Relaxed structures: Rb2SnBr6

In Rb2SnBr6, one Sn atom in 4 was replaced by In or Pb. All runs used one cell of 36 atoms, in which the atoms and the lattice relaxed.

In substituting for Sn in Rb2SnBr6 (Fm-3m), 1 in 4, spin-polarized, relaxed in r2SCAN (VASP):
{"group": "Pm-3m", "cell": {"a": 10.733}, "sites": [["Br", "6e", 0, 0, 0.2497], ["Br", "6f", 0.2438, 0.5, 0.5], ["Br", "12h", 0, 0.2558, 0.5], ["In", "1a", 0, 0, 0], ["Rb", "8g", 0.2476, 0.2476, 0.2476], ["Sn", "3c", 0, 0.5, 0.5]]}

In substituting for Sn in Rb2SnBr6 (Fm-3m), 1 in 4, spin-polarized, relaxed in PBE (VASP):
{"group": "Pm-3m", "cell": {"a": 10.97}, "sites": [["Br", "6e", 0, 0, 0.2469], ["Br", "6f", 0.241, 0.5, 0.5], ["Br", "12h", 0, 0.2583, 0.5], ["In", "1a", 0, 0, 0], ["Rb", "8g", 0.2468, 0.2468, 0.2468], ["Sn", "3c", 0, 0.5, 0.5]]}

Pb substituting for Sn in Rb2SnBr6 (Fm-3m), 1 in 4, relaxed in r2SCAN (VASP):
{"group": "Pm-3m", "cell": {"a": 10.782}, "sites": [["Br", "6e", 0, 0, 0.2515], ["Br", "6f", 0.2435, 0.5, 0.5], ["Br", "12h", 0, 0.2569, 0.5], ["Pb", "1a", 0, 0, 0], ["Rb", "8g", 0.2506, 0.2506, 0.2506], ["Sn", "3c", 0, 0.5, 0.5]]}

Pb substituting for Sn in Rb2SnBr6 (Fm-3m), 1 in 4, relaxed in PBE (VASP):
{"group": "Pm-3m", "cell": {"a": 11.027}, "sites": [["Br", "6e", 0, 0, 0.2489], ["Br", "6f", 0.2407, 0.5, 0.5], ["Br", "12h", 0, 0.2597, 0.5], ["Pb", "1a", 0, 0, 0], ["Rb", "8g", 0.2507, 0.2507, 0.2507], ["Sn", "3c", 0, 0.5, 0.5]]}
